Crystal record: Pd3Au3Sn2 (P-6m2)

This crystal was built from Ni3Au3Sn2 (P-6m2; itself made from Au3Sn by substitution) by replacing Ni by Pd.

Method
We optimised the atoms and lattice with plane-wave PBEsol in GPAW, keeping the symmetry. For comparison we relaxed it with the machine-learned potential MACE-MPA-0.

Computing times, on virtual CPUs of a shared server
Method | k-points | One run
PBEsol (GPAW) | 7×7×9 | 4.8 min on 2 CPUs
MACE-MPA-0 | n/a | under 1 s on 1 CPU
One run is the wall time to compute the 8-atom cell from scratch, at fixed geometry with those k-points, plus any analysis of its bands, orbitals and charges, which differs between methods.

The density of states is a broadened average over interpolated bands, and can be 20% or more from the value at the Fermi level itself.

Properties
Property | Method and value
Formation energy (eV/atom) | PBEsol gives −0.280, MACE-MPA-0 gives −0.266
Volume per atom (Å³) | PBEsol gives 17.09, MACE-MPA-0 gives 18.00
Bulk modulus (GPa) | MACE-MPA-0 gives 117
Density of states at E_F (states/eV per atom) | PBEsol gives 0.48

It has no band gap in PBEsol.

Stability
At 0 K, MACE-MPA-0 finds no imaginary vibration in a supercell of 64 atoms.

Structure
data_Pd3Au3Sn2
_symmetry_space_group_name_H-M 'P-6m2'
_symmetry_Int_Tables_number 187
_cell_length_a 5.868
_cell_length_b 5.868
_cell_length_c 4.585
_cell_angle_alpha 90
_cell_angle_beta 90
_cell_angle_gamma 120
loop_
_atom_site_label
_atom_site_fract_x
_atom_site_fract_y
_atom_site_fract_z
Pd1 0.1633 0.3267 0.5
Sn1 0.6667 0.3333 0.5
Sn2 0 0 0
Au1 0.0071 0.5035 0